Relaxed structures: InGaAlBSb4

Films of InGaAlBSb4 with (010) faces were cut to different thicknesses. Each has the bulk's composition, and bare surfaces. Indices refer to the conventional cell of the ordered crystal (Cm). The in-plane lattice was held at the bulk's, and all atoms relaxed.

The (010) surface of InGaAlBSb4 (Cm), 4.3 Å film, relaxed in PBE:
16
Lattice="14.272 0.0013 0 0.0004 7.442 0 0 0 15.137" pbc="T T F"
Sb 1.196 1.219 5.636
Sb 11.409 6.492 6.208
Sb 8.384 0.996 6.498
Sb 4.571 6.118 6.876
In 14.155 6.526 6.963
B 10.547 0.914 7.103
Ga 3.322 1.02 7.187
Al 14.207 2.768 7.357
Al 7.071 6.489 7.78
B 3.411 4.634 8.034
Ga 10.458 4.741 7.95
In 7.019 2.804 8.174
Sb 11.706 2.397 8.261
Sb 1.248 4.717 8.639
Sb 4.273 2.771 8.929
Sb 8.333 4.941 9.501

The (010) surface of InGaAlBSb4 (Cm), 6.4 Å film, relaxed in PBE:
24
Lattice="14.272 0.0013 0 0.0004 7.442 0 0 0 17.274" pbc="T T F"
Sb 0.906 1.684 6.09
Sb 8.535 1.166 6.233
Sb 11.385 6.23 6.298
Sb 4.327 6.036 6.569
In 14.169 6.588 6.782
Ga 3.3 1.046 6.973
Al 6.945 6.591 6.997
B 10.549 0.703 7.13
In 7.25 2.139 8.637
Sb 11.569 2.123 8.637
Al 0.191 2.333 8.637
Sb 4.452 2.842 8.637
Sb 1.341 4.903 8.637
Sb 8.136 4.866 8.637
Ga 10.808 4.925 8.637
B 3.712 5.1 8.637
B 10.549 0.703 10.144
Ga 3.3 1.046 10.301
Al 6.945 6.591 10.277
In 14.169 6.588 10.492
Sb 4.327 6.036 10.705
Sb 8.535 1.166 11.041
Sb 11.385 6.23 10.976
Sb 0.906 1.684 11.184

The (010) surface of InGaAlBSb4 (Cm), 8.5 Å film, relaxed in PBE:
32
Lattice="14.272 0.0013 0 0.0004 7.442 0 0 0 19.411" pbc="T T F"
Sb 0.913 1.577 5.828
Sb 8.503 1.129 6.186
Sb 11.398 6.331 6.355
Sb 4.351 6.044 6.851
In 14.188 6.608 6.867
B 10.524 0.798 7.121
Ga 3.17 1.01 7.054
Al 6.934 6.688 7.251
Al 0.066 2.381 8.27
In 7.237 2.329 8.451
Sb 11.519 2.239 8.591
Sb 1.287 4.831 8.62
Ga 10.764 4.937 8.608
Sb 4.411 2.725 8.669
B 3.659 4.943 8.801
Sb 8.116 4.975 8.875
Sb 0.979 1.253 10.536
B 10.795 1.222 10.61
Sb 11.547 6.447 10.742
Sb 8.423 1.111 10.791
Ga 3.628 1.216 10.803
Sb 4.383 5.96 10.82
In 0.101 6.049 10.96
Al 7.202 6.103 11.141
Al 14.07 2.967 12.16
B 3.388 4.518 12.29
Ga 10.306 4.732 12.357
In 7.052 2.886 12.544
Sb 11.486 2.324 12.56
Sb 4.262 2.61 13.056
Sb 1.367 4.849 13.225
Sb 8.049 5.299 13.583

The (010) surface of InGaAlBSb4 (Cm), 10.7 Å film, relaxed in PBE:
40
Lattice="14.272 0.0013 0 0.0004 7.442 0 0 0 21.548" pbc="T T F"
Sb 0.83 1.647 5.996
Sb 8.576 1.173 6.174
Sb 11.384 6.298 6.376
Sb 4.316 6.117 6.823
In 14.159 6.602 6.849
Ga 3.139 1.068 7.09
Al 6.931 6.726 7.084
B 10.53 0.748 7.221
In 7.224 2.275 8.438
Al 0.031 2.402 8.471
Sb 1.308 4.844 8.548
Sb 8.085 4.933 8.598
Ga 10.729 4.887 8.622
Sb 4.413 2.794 8.655
Sb 11.497 2.174 8.763
B 3.665 5.02 8.792
Sb 8.374 1.086 10.774
B 10.746 1.088 10.774
Ga 3.626 1.28 10.774
Sb 0.954 1.378 10.774
Sb 4.363 6.053 10.774
Al 7.139 6.113 10.774
In 0.098 6.153 10.774
Sb 11.522 6.301 10.774
Sb 11.497 2.174 12.785
B 3.665 5.02 12.756
Sb 4.413 2.794 12.893
Sb 8.085 4.933 12.95
Ga 10.729 4.887 12.926
Sb 1.308 4.844 13
In 7.224 2.275 13.11
Al 0.031 2.402 13.077
B 10.53 0.748 14.327
Ga 3.139 1.068 14.458
Al 6.931 6.726 14.464
Sb 4.316 6.117 14.725
In 14.159 6.602 14.699
Sb 11.384 6.298 15.172
Sb 8.576 1.173 15.374
Sb 0.83 1.647 15.552
